Relaxed structures: Hf4Se3S5

Sheets with different numbers of (001) layers were taken from layered Hf4Se3S5, stacked as in the bulk. Indices refer to the conventional cell of the ordered crystal (Cm). On the hexagonal axes of the simpler crystal in which Se and S aren't told apart, (001) is of the type {0001}. Each sheet stands free in vacuum, and its atoms and in-plane lattice relaxed.

Hf4Se3S5 (Cm), relaxed in PBE+D3(BJ):
{"group": "Cm", "cell": {"a": 12.629, "b": 7.295, "c": 5.924, "beta": 90.64}, "sites": [["Hf", "2a", 0.0001, 0.5, 0.9994], ["Hf", "2a", 0.4988, 0.5, 0.0053], ["Hf", "4b", 0.2506, 0.2516, 0.004], ["S", "2a", 0.3341, 0.5, 0.247], ["S", "4b", 0.0848, 0.2504, 0.2433], ["S", "4b", 0.4153, 0.2502, 0.7602], ["Se", "2a", 0.1651, 0, 0.7305], ["Se", "2a", 0.1656, 0.5, 0.7263], ["Se", "2a", 0.335, 0, 0.2763]]}

A sheet of Hf4Se3S5 (Cm), 1 layer, relaxed in PBE+D3(BJ):
12
Lattice="7.3264 0.0002 0 -3.6605 6.3464 0 0 0 16.2583" pbc="T T F"
Se 0.007 2.112 6.489
S 3.656 2.115 6.7
S -1.833 5.296 6.7
S 1.839 5.286 6.693
Hf -1.83 3.173 8.125
Hf 1.833 3.186 8.115
Hf 0.012 6.341 8.117
Hf 3.655 6.34 8.115
S 5.501 1.065 9.545
S -0.002 4.223 9.545
Se 1.828 1.06 9.748
Se 3.667 4.23 9.754

A sheet of Hf4Se3S5 (Cm), 2 layers, relaxed in PBE+D3(BJ):
24
Lattice="7.3141 0.0002 0 -3.6543 6.3357 0 0 0 22.1819" pbc="T T F"
Se 0.004 2.11 6.479
S 3.654 2.113 6.691
S -1.829 5.283 6.691
S 1.836 5.277 6.677
Hf -1.826 3.167 8.124
Hf 1.829 3.181 8.106
Hf 0.015 6.329 8.102
Hf 3.648 6.33 8.106
S 5.49 1.059 9.544
S 0.001 4.219 9.544
Se 1.829 1.056 9.727
Se 3.658 4.225 9.742
Se -0.055 2.144 12.435
S 3.597 2.148 12.63
S -1.888 5.315 12.63
S 1.78 5.309 12.615
Hf 3.611 0.027 14.042
Hf 7.246 0.026 14.045
Hf 1.773 3.214 14.045
Hf 5.428 3.202 14.066
S 5.431 1.091 15.479
S -0.056 4.254 15.479
Se 1.771 1.09 15.677
Se 3.601 4.257 15.692
